Relaxed structures: ZnIn2SiO6

In ZnIn2SiO6, one Si atom in 4 was replaced by Al, Ga or Ge. All runs used one cell of 40 atoms, in which the atoms and the lattice relaxed.

ZnIn2SiO6 (R-3), relaxed in r2SCAN (VASP):
{"group": "R-3", "cell": {"a": 5.271, "c": 12.973}, "sites": [["In", "6c", 0, 0, 0.2286], ["O", "18f", 0.0364, 0.7433, 0.0815], ["Si", "3a", 0, 0, 0], ["Zn", "3b", 0, 0, 0.5]]}

Al substituting for Si in ZnIn2SiO6 (R-3), 1 in 4, relaxed in r2SCAN (VASP):
{"group": "R-3", "cell": {"a": 10.571, "c": 13.063}, "sites": [["Al", "3a", 0, 0, 0], ["In", "6c", 0, 0, 0.2232], ["In", "18f", 0.0004, 0.5018, 0.7719], ["O", "18f", 0.0155, 0.6469, 0.9214], ["O", "18f", 0.0233, 0.1555, 0.9142], ["O", "18f", 0.0238, 0.2054, 0.2514], ["O", "18f", 0.0392, 0.8516, 0.4158], ["Si", "9e", 0, 0.5, 0], ["Zn", "3b", 0, 0, 0.5], ["Zn", "9d", 0, 0.5, 0.5]]}

Al substituting for Si in ZnIn2SiO6 (R-3), 1 in 4, relaxed in PBEsol (VASP):
{"group": "R-3", "cell": {"a": 10.572, "c": 13.077}, "sites": [["Al", "3a", 0, 0, 0], ["In", "6c", 0, 0, 0.2224], ["In", "18f", 0.0005, 0.5019, 0.7728], ["O", "18f", 0.0155, 0.6473, 0.9213], ["O", "18f", 0.0234, 0.1558, 0.914], ["O", "18f", 0.0235, 0.2052, 0.2511], ["O", "18f", 0.0389, 0.8517, 0.4161], ["Si", "9e", 0, 0.5, 0], ["Zn", "3b", 0, 0, 0.5], ["Zn", "9d", 0, 0.5, 0.5]]}

Ga substituting for Si in ZnIn2SiO6 (R-3), 1 in 4, relaxed in r2SCAN (VASP):
{"group": "R-3", "cell": {"a": 10.601, "c": 13.132}, "sites": [["Ga", "3a", 0, 0, 0], ["In", "6c", 0, 0, 0.2248], ["In", "18f", 0.0013, 0.4996, 0.2264], ["O", "18f", 0.0149, 0.6468, 0.9219], ["O", "18f", 0.0237, 0.1594, 0.9112], ["O", "18f", 0.0245, 0.2055, 0.2516], ["O", "18f", 0.0395, 0.8518, 0.4159], ["Si", "9e", 0, 0.5, 0], ["Zn", "3b", 0, 0, 0.5], ["Zn", "9d", 0, 0.5, 0.5]]}

Ga substituting for Si in ZnIn2SiO6 (R-3), 1 in 4, relaxed in PBEsol (VASP):
{"group": "R-3", "cell": {"a": 10.602, "c": 13.142}, "sites": [["Ga", "3a", 0, 0, 0], ["In", "6c", 0, 0, 0.2238], ["In", "18f", 0.0013, 0.4996, 0.2256], ["O", "18f", 0.015, 0.6471, 0.9217], ["O", "18f", 0.0236, 0.1594, 0.9111], ["O", "18f", 0.024, 0.2051, 0.2514], ["O", "18f", 0.0393, 0.8518, 0.4162], ["Si", "9e", 0, 0.5, 0], ["Zn", "3b", 0, 0, 0.5], ["Zn", "9d", 0, 0.5, 0.5]]}

Ge substituting for Si in ZnIn2SiO6 (R-3), 1 in 4, relaxed in r2SCAN (VASP):
{"group": "R-3", "cell": {"a": 10.587, "c": 13.083}, "sites": [["Ge", "3a", 0, 0, 0], ["In", "6c", 0, 0, 0.2309], ["In", "18f", 0.0016, 0.5009, 0.2259], ["O", "18f", 0.0161, 0.6456, 0.9196], ["O", "18f", 0.0196, 0.1529, 0.9145], ["O", "18f", 0.0224, 0.2056, 0.2514], ["O", "18f", 0.0381, 0.8518, 0.4146], ["Si", "9e", 0, 0.5, 0], ["Zn", "3b", 0, 0, 0.5], ["Zn", "9d", 0, 0.5, 0.5]]}

Ge substituting for Si in ZnIn2SiO6 (R-3), 1 in 4, relaxed in PBEsol (VASP):
{"group": "R-3", "cell": {"a": 10.59, "c": 13.094}, "sites": [["Ge", "3a", 0, 0, 0], ["In", "6c", 0, 0, 0.2297], ["In", "18f", 0.0018, 0.5011, 0.2252], ["O", "18f", 0.0163, 0.646, 0.9193], ["O", "18f", 0.0195, 0.153, 0.9142], ["O", "18f", 0.0219, 0.2053, 0.2513], ["O", "18f", 0.0379, 0.8518, 0.4149], ["Si", "9e", 0, 0.5, 0], ["Zn", "3b", 0, 0, 0.5], ["Zn", "9d", 0, 0.5, 0.5]]}
